Relaxed structures: NbIr2Cu

The outermost plane of Cu on both faces of a (100) film of NbIr2Cu was replaced by Zn, Pd or Ag. The film has 16 atoms in its cell. They relaxed, at the in-plane lattice that an earlier step gave it.

A (100) film of NbIr2Cu, about 8 Å thick ({110} on the underlying tetragonal axes), relaxed in PBEsol:
16
Lattice="7.3383 0 0 0 3.9395 0 0 0 18.9092" pbc="T T F"
Cu 0 1.97 6.476
Ir 1.837 0 6.601
Ir 5.501 0 6.601
Nb 3.669 1.97 6.581
Nb 0 0 8.459
Cu 3.669 0 8.472
Ir 1.868 1.97 8.478
Ir 5.47 1.97 8.478
Ir 1.801 0 10.431
Ir 5.537 0 10.431
Cu 0 1.97 10.437
Nb 3.669 1.97 10.45
Nb 0 0 12.328
Ir 1.832 1.97 12.308
Ir 5.506 1.97 12.308
Cu 3.669 0 12.433

A (100) film of NbIr2Cu, about 8 Å thick ({110} on the underlying tetragonal axes), relaxed in r2SCAN:
16
Lattice="7.3383 0 0 0 3.9395 0 0 0 18.9092" pbc="T T F"
Cu 0 1.97 6.405
Ir 1.825 0 6.562
Ir 5.514 0 6.562
Nb 3.669 1.97 6.551
Nb 0 0 8.454
Cu 3.669 0 8.455
Ir 1.867 1.97 8.467
Ir 5.471 1.97 8.467
Ir 1.802 0 10.442
Ir 5.536 0 10.442
Cu 0 1.97 10.454
Nb 3.669 1.97 10.455
Ir 1.844 1.97 12.347
Ir 5.494 1.97 12.347
Nb 0 0 12.359
Cu 3.669 0 12.505

A (100) film of NbIr2Cu, about 8 Å thick ({110} on the underlying tetragonal axes), with Zn for the outermost Cu, relaxed in PBEsol:
16
Lattice="7.3383 0 0 0 3.9395 0 0 0 18.9569" pbc="T T F"
Zn 0 1.97 6.252
Ir 1.816 0 6.608
Ir 5.522 0 6.608
Nb 3.669 1.97 6.595
Nb 0 0 8.517
Cu 3.669 0 8.479
Ir 1.852 1.97 8.494
Ir 5.486 1.97 8.494
Nb 3.669 1.97 10.439
Ir 1.817 0 10.463
Ir 5.521 0 10.463
Cu 0 1.97 10.478
Ir 1.853 1.97 12.349
Ir 5.485 1.97 12.349
Nb 0 0 12.362
Zn 3.669 0 12.705

A (100) film of NbIr2Cu, about 8 Å thick ({110} on the underlying tetragonal axes), with Zn for the outermost Cu, relaxed in r2SCAN:
16
Lattice="7.3383 0 0 0 3.9395 0 0 0 18.9569" pbc="T T F"
Zn 0 1.97 6.152
Ir 1.793 0 6.566
Ir 5.545 0 6.566
Nb 3.669 1.97 6.567
Nb 0 0 8.505
Cu 3.669 0 8.455
Ir 1.852 1.97 8.485
Ir 5.486 1.97 8.485
Ir 1.817 0 10.471
Ir 5.521 0 10.471
Cu 0 1.97 10.502
Nb 3.669 1.97 10.452
Nb 0 0 12.39
Ir 1.876 1.97 12.391
Ir 5.462 1.97 12.391
Zn 3.669 0 12.805

A (100) film of NbIr2Cu, about 8 Å thick ({110} on the underlying tetragonal axes), with Pd for the outermost Cu, relaxed in PBEsol:
16
Lattice="7.3383 0 0 0 3.9395 0 0 0 18.9569" pbc="T T F"
Pd 0 1.97 6.437
Ir 1.914 0 6.625
Ir 5.424 0 6.625
Nb 3.669 1.97 6.592
Nb 0 0 8.417
Cu 3.669 0 8.538
Ir 1.899 1.97 8.53
Ir 5.44 1.97 8.53
Ir 1.771 0 10.427
Ir 5.568 0 10.427
Cu 0 1.97 10.419
Nb 3.669 1.97 10.54
Ir 1.755 1.97 12.332
Ir 5.584 1.97 12.332
Nb 0 0 12.365
Pd 3.669 0 12.52

A (100) film of NbIr2Cu, about 8 Å thick ({110} on the underlying tetragonal axes), with Pd for the outermost Cu, relaxed in r2SCAN:
16
Lattice="7.3383 0 0 0 3.9395 0 0 0 18.9569" pbc="T T F"
Pd 0 1.97 6.364
Ir 1.911 0 6.592
Ir 5.427 0 6.592
Nb 3.669 1.97 6.564
Nb 0 0 8.413
Cu 3.669 0 8.531
Ir 1.899 1.97 8.519
Ir 5.439 1.97 8.519
Ir 1.77 0 10.438
Ir 5.568 0 10.438
Cu 0 1.97 10.426
Nb 3.669 1.97 10.544
Nb 0 0 12.393
Ir 1.758 1.97 12.365
Ir 5.58 1.97 12.365
Pd 3.669 0 12.593

A (100) film of NbIr2Cu, about 8 Å thick ({110} on the underlying tetragonal axes), with Ag for the outermost Cu, relaxed in PBEsol:
16
Lattice="7.3383 0 0 0 3.9395 0 0 0 18.9569" pbc="T T F"
Ag 0 1.97 6.118
Ir 1.909 0 6.638
Ir 5.43 0 6.638
Nb 3.669 1.97 6.598
Nb 0 0 8.433
Ir 1.886 1.97 8.524
Ir 5.452 1.97 8.524
Cu 3.669 0 8.554
Ir 1.783 0 10.433
Ir 5.556 0 10.433
Cu 0 1.97 10.403
Nb 3.669 1.97 10.524
Ir 1.76 1.97 12.319
Ir 5.578 1.97 12.319
Nb 0 0 12.359
Ag 3.669 0 12.839

A (100) film of NbIr2Cu, about 8 Å thick ({110} on the underlying tetragonal axes), with Ag for the outermost Cu, relaxed in r2SCAN:
16
Lattice="7.3383 0 0 0 3.9395 0 0 0 18.9569" pbc="T T F"
Ag 0 1.97 5.936
Ir 1.884 0 6.596
Ir 5.454 0 6.596
Nb 3.669 1.97 6.582
Nb 0 0 8.422
Cu 3.669 0 8.53
Ir 1.883 1.97 8.514
Ir 5.455 1.97 8.514
Ir 1.786 0 10.443
Ir 5.552 0 10.443
Cu 0 1.97 10.427
Nb 3.669 1.97 10.535
Nb 0 0 12.375
Ir 1.785 1.97 12.36
Ir 5.554 1.97 12.36
Ag 3.669 0 13.021
